Relaxed structures: LaHf2Pd9

In LaHf2Pd9, one Hf atom in 4 was replaced by Ti or V. All runs used one cell of 24 atoms, in which the atoms and the lattice relaxed.

LaHf2Pd9 (P4/mmm), relaxed in r2SCAN:
{"group": "P4/mmm", "cell": {"a": 4.052, "c": 12.171}, "sites": [["Hf", "2g", 0, 0, 0.3376], ["La", "1a", 0, 0, 0], ["Pd", "1c", 0.5, 0.5, 0], ["Pd", "2e", 0, 0.5, 0.5], ["Pd", "2h", 0.5, 0.5, 0.3409], ["Pd", "4i", 0, 0.5, 0.182]]}

LaHf2Pd9 (P4/mmm), relaxed in PBEsol:
{"group": "P4/mmm", "cell": {"a": 4.02, "c": 12.069}, "sites": [["Hf", "2g", 0, 0, 0.3369], ["La", "1a", 0, 0, 0], ["Pd", "1c", 0.5, 0.5, 0], ["Pd", "2e", 0, 0.5, 0.5], ["Pd", "2h", 0.5, 0.5, 0.3402], ["Pd", "4i", 0, 0.5, 0.1804]]}

LaHf2Pd9 (P4/mmm), relaxed in HSE06:
{"group": "P4/mmm", "cell": {"a": 4.053, "c": 12.167}, "sites": [["Hf", "2g", 0, 0, 0.3371], ["La", "1a", 0, 0, 0], ["Pd", "1c", 0.5, 0.5, 0], ["Pd", "2e", 0, 0.5, 0.5], ["Pd", "2h", 0.5, 0.5, 0.3408], ["Pd", "4i", 0, 0.5, 0.1816]]}

LaHf2Pd9 (P4/mmm), relaxed in HSEsol:
{"group": "P4/mmm", "cell": {"a": 4.012, "c": 12.041}, "sites": [["Hf", "2g", 0, 0, 0.337], ["La", "1a", 0, 0, 0], ["Pd", "1c", 0.5, 0.5, 0], ["Pd", "2e", 0, 0.5, 0.5], ["Pd", "2h", 0.5, 0.5, 0.3406], ["Pd", "4i", 0, 0.5, 0.1809]]}

Ti substituting for Hf in LaHf2Pd9 (P4/mmm), 1 in 4, relaxed in r2SCAN:
{"group": "I4mm", "cell": {"a": 5.717, "c": 24.224}, "sites": [["Hf", "2a", 0, 0, 0.3308], ["Hf", "2a", 0, 0, 0.669], ["Hf", "2a", 0, 0, 0.83], ["La", "2a", 0, 0, 0.0004], ["La", "2a", 0, 0, 0.5008], ["Pd", "4b", 0, 0.5, 0.0005], ["Pd", "4b", 0, 0.5, 0.1705], ["Pd", "4b", 0, 0.5, 0.329], ["Pd", "8c", 0.2474, 0.2474, 0.0924], ["Pd", "8c", 0.2476, 0.2476, 0.2489], ["Pd", "8c", 0.2499, 0.2499, 0.909], ["Ti", "2a", 0, 0, 0.1679]]}

Ti substituting for Hf in LaHf2Pd9 (P4/mmm), 1 in 4, relaxed in PBEsol:
{"group": "I4mm", "cell": {"a": 5.671, "c": 24.018}, "sites": [["Hf", "2a", 0, 0, 0.3312], ["Hf", "2a", 0, 0, 0.6687], ["Hf", "2a", 0, 0, 0.8303], ["La", "2a", 0, 0, 0.0004], ["La", "2a", 0, 0, 0.5009], ["Pd", "4b", 0, 0.5, 0.0005], ["Pd", "4b", 0, 0.5, 0.1701], ["Pd", "4b", 0, 0.5, 0.3294], ["Pd", "8c", 0.2473, 0.2473, 0.0916], ["Pd", "8c", 0.2475, 0.2475, 0.2488], ["Pd", "8c", 0.25, 0.25, 0.9098], ["Ti", "2a", 0, 0, 0.1677]]}

Ti substituting for Hf in LaHf2Pd9 (P4/mmm), 1 in 4, relaxed in HSE06:
{"group": "I4mm", "cell": {"a": 5.716, "c": 24.202}, "sites": [["Hf", "2a", 0, 0, 0.3309], ["Hf", "2a", 0, 0, 0.6688], ["Hf", "2a", 0, 0, 0.8301], ["La", "2a", 0, 0, 0.0004], ["La", "2a", 0, 0, 0.5008], ["Pd", "4b", 0, 0.5, 0.0006], ["Pd", "4b", 0, 0.5, 0.1704], ["Pd", "4b", 0, 0.5, 0.3291], ["Pd", "8c", 0.2472, 0.2472, 0.0922], ["Pd", "8c", 0.2475, 0.2475, 0.2488], ["Pd", "8c", 0.25, 0.25, 0.9093], ["Ti", "2a", 0, 0, 0.1675]]}

Ti substituting for Hf in LaHf2Pd9 (P4/mmm), 1 in 4, relaxed in HSEsol:
{"group": "I4mm", "cell": {"a": 5.658, "c": 23.956}, "sites": [["Hf", "2a", 0, 0, 0.331], ["Hf", "2a", 0, 0, 0.6687], ["Hf", "2a", 0, 0, 0.8302], ["La", "2a", 0, 0, 0.0004], ["La", "2a", 0, 0, 0.5008], ["Pd", "4b", 0, 0.5, 0.0006], ["Pd", "4b", 0, 0.5, 0.1703], ["Pd", "4b", 0, 0.5, 0.3292], ["Pd", "8c", 0.2472, 0.2472, 0.0919], ["Pd", "8c", 0.2474, 0.2474, 0.2488], ["Pd", "8c", 0.25, 0.25, 0.9096], ["Ti", "2a", 0, 0, 0.1675]]}

V substituting for Hf in LaHf2Pd9 (P4/mmm), 1 in 4, spin-polarized, relaxed in r2SCAN:
{"group": "I4mm", "cell": {"a": 5.717, "c": 24.225}, "sites": [["Hf", "2a", 0, 0, 0.3305], ["Hf", "2a", 0, 0, 0.6688], ["Hf", "2a", 0, 0, 0.8292], ["La", "2a", 0, 0, 0.001], ["La", "2a", 0, 0, 0.5011], ["Pd", "4b", 0, 0.5, 0], ["Pd", "4b", 0, 0.5, 0.1703], ["Pd", "4b", 0, 0.5, 0.3294], ["Pd", "8c", 0.2482, 0.2482, 0.092], ["Pd", "8c", 0.2483, 0.2483, 0.2494], ["Pd", "8c", 0.2498, 0.2498, 0.909], ["V", "2a", 0, 0, 0.1682]]}

V substituting for Hf in LaHf2Pd9 (P4/mmm), 1 in 4, spin-polarized, relaxed in PBEsol:
{"group": "I4mm", "cell": {"a": 5.665, "c": 24.002}, "sites": [["Hf", "2a", 0, 0, 0.331], ["Hf", "2a", 0, 0, 0.6687], ["Hf", "2a", 0, 0, 0.8299], ["La", "2a", 0, 0, 0.0007], ["La", "2a", 0, 0, 0.5009], ["Pd", "4b", 0, 0.5, 0.0006], ["Pd", "4b", 0, 0.5, 0.1701], ["Pd", "4b", 0, 0.5, 0.3293], ["Pd", "8c", 0.2467, 0.2467, 0.0919], ["Pd", "8c", 0.2469, 0.2469, 0.2486], ["Pd", "8c", 0.2499, 0.2499, 0.9098], ["V", "2a", 0, 0, 0.1675]]}

V substituting for Hf in LaHf2Pd9 (P4/mmm), 1 in 4, spin-polarized, relaxed in HSE06:
{"group": "I4mm", "cell": {"a": 5.72, "c": 24.238}, "sites": [["Hf", "2a", 0, 0, 0.3303], ["Hf", "2a", 0, 0, 0.6687], ["Hf", "2a", 0, 0, 0.8294], ["La", "2a", 0, 0, 0.0012], ["La", "2a", 0, 0, 0.5012], ["Pd", "4b", 0, 0.5, 0.1703], ["Pd", "4b", 0, 0.5, 0.3297], ["Pd", "4b", 0, 0.5, 0.4997], ["Pd", "8c", 0.2493, 0.2493, 0.0914], ["Pd", "8c", 0.2494, 0.2494, 0.2497], ["Pd", "8c", 0.2499, 0.2499, 0.9092], ["V", "2a", 0, 0, 0.1686]]}

V substituting for Hf in LaHf2Pd9 (P4/mmm), 1 in 4, spin-polarized, relaxed in HSEsol:
{"group": "I4mm", "cell": {"a": 5.661, "c": 23.981}, "sites": [["Hf", "2a", 0, 0, 0.3303], ["Hf", "2a", 0, 0, 0.6686], ["Hf", "2a", 0, 0, 0.8295], ["La", "2a", 0, 0, 0.0012], ["La", "2a", 0, 0, 0.5012], ["Pd", "4b", 0, 0.5, 0.1701], ["Pd", "4b", 0, 0.5, 0.3298], ["Pd", "4b", 0, 0.5, 0.4998], ["Pd", "8c", 0.249, 0.249, 0.0912], ["Pd", "8c", 0.2492, 0.2492, 0.2496], ["Pd", "8c", 0.2499, 0.2499, 0.9096], ["V", "2a", 0, 0, 0.1684]]}
